Crystal record: PbCdSeTe (P2/m)

The starting structure is that of PbTe (Fm-3m), with 1/2 of the Te replaced by Se and 1/2 of the Pb replaced by Cd in one ordered arrangement.

We optimised the atoms and lattice with plane-wave r2SCAN in VASP, keeping the symmetry. We then ran the hybrid HSE06 (VASP) on the result. For comparison we relaxed it with PBEsol (VASP) and the machine-learned potential PET-OMat-S.

Computing times, on virtual CPUs of a shared Intel Xeon server
Method | k-points | One run
r2SCAN (VASP) | 6×9×6 | not given
r2SCAN (GPAW) | 6×9×6 | 6.5 min on 8 CPUs
PBEsol (VASP) | 6×9×6 | not given
r2SCANh (VASP) | 2×4×2 | not given
HSE06 (VASP) | 3×5×3 | not given
PET-OMat-S | n/a | under 1 s on 1 CPU
One run is the wall time to compute the 8-atom cell from scratch, at fixed geometry with those k-points, plus any analysis of its bands, orbitals and charges, which differs between methods. Semilocal runs correct the energies, forces and stresses of r2SCANh (VASP) for a coarse k-mesh, and a single run's time leaves them out.

A machine-learned potential finds that this structure, once disturbed, distorts and gains at least 29 meV per atom. Spin-orbit coupling is left out of the properties listed below, though the crystal holds Pb and Te.

data_PbCdSeTe
_symmetry_space_group_name_H-M 'P2/m'
_symmetry_Int_Tables_number 10
_cell_length_a 7.494
_cell_length_b 4.348
_cell_length_c 7.505
_cell_angle_alpha 90
_cell_angle_beta 109.21
_cell_angle_gamma 90
loop_
_atom_site_label
_atom_site_fract_x
_atom_site_fract_y
_atom_site_fract_z
Se1 0.2362 0 0.2439
Cd1 0 0.5 0
Cd2 0 0 0.5
Te1 0.2206 0.5 0.7443
Pb1 0.5 0 0
Pb2 0.5 0.5 0.5

Method | Band gap (eV) | Formation energy (eV/atom) | Volume per atom (Å³) | Bulk modulus (GPa)
r2SCAN | 0.04 | −0.522 | 28.86 | n/a
HSE06 | 0.24 | n/a | n/a | n/a
PBEsol | 0.00 | −0.377 | 27.79 | n/a
PET-OMat-S | n/a | −0.408 | 29.49 | 45

At 0 K, PET-OMat-S finds it unstable, with imaginary vibration at the zone centre (down to 48i cm⁻¹).